Monoclinic Cs2BaThS4 from first principles

The starting structure is a calculated one from the Alexandria database (agm004829587).

The geometry is from r2SCAN (our DFT code, 500 eV cutoff) under symmetry constraints. Values from PBEsol (our DFT code) and the machine-learned potential MACE-MPA-0 follow a separate relaxation.

Computing times, on virtual CPUs of a shared AMD EPYC server
Method | k-points | One run
r2SCAN (our DFT code) | 3×5×3 | 32 s on 1 CPU
r2SCAN (VASP) | 3×5×3 | not given
PBEsol (our DFT code) | 3×5×3 | 23 s on 1 CPU
OFR2 (VASP) | 3×5×3 | not given
LAK (VASP) | 3×5×3 | not given
r2SCANh (our DFT code) | 2×3×2 | 54 s on 1 CPU
HSE06 (our DFT code) | 2×3×2 | 38 s on 1 CPU
HSE06 (VASP) | 2×3×2 | not given
MACE-MPA-0 | n/a | under 1 s on 1 CPU
One run is the wall time to compute the 8-atom cell from scratch, at fixed geometry with those k-points, plus any analysis of its bands, orbitals and charges, which differs between methods. Semilocal runs correct the energies, forces and stresses of r2SCANh (our DFT code) and HSE06 (our DFT code) for a coarse k-mesh, and a single run's time leaves them out.

The formation energy's elemental references include the S8 molecule.

The crystal is monoclinic (P2/m). Its primitive cell in fractional coordinates:
a, b, c = 7.786, 4.388, 8.463 Å; α, β, γ = 90°, 107.48°, 90°
S 0.268 0 0.6913
S 0.732 0 0.3087
S 0.2969 0.5 0.3132
S 0.7031 0.5 0.6868
Cs 0 0 0
Cs 0.5 0.5 0
Ba 0 0.5 0.5
Th 0.5 0 0.5

Cs has 6 S at 3.47 to 3.80 Å; Ba has 6 S at 3.12 to 3.17 Å; Th has 6 S at 2.76 to 2.88 Å.

Property | Method and value
Formation energy (eV/atom) | r2SCAN gives −2.079, PBEsol gives −1.815, MACE-MPA-0 gives −1.773
Bulk modulus (GPa) | PBEsol gives 36, MACE-MPA-0 gives 32
Shear modulus (GPa) | PBEsol gives 19, MACE-MPA-0 gives 17

At 0 K, PBEsol finds no imaginary vibration at the zone centre.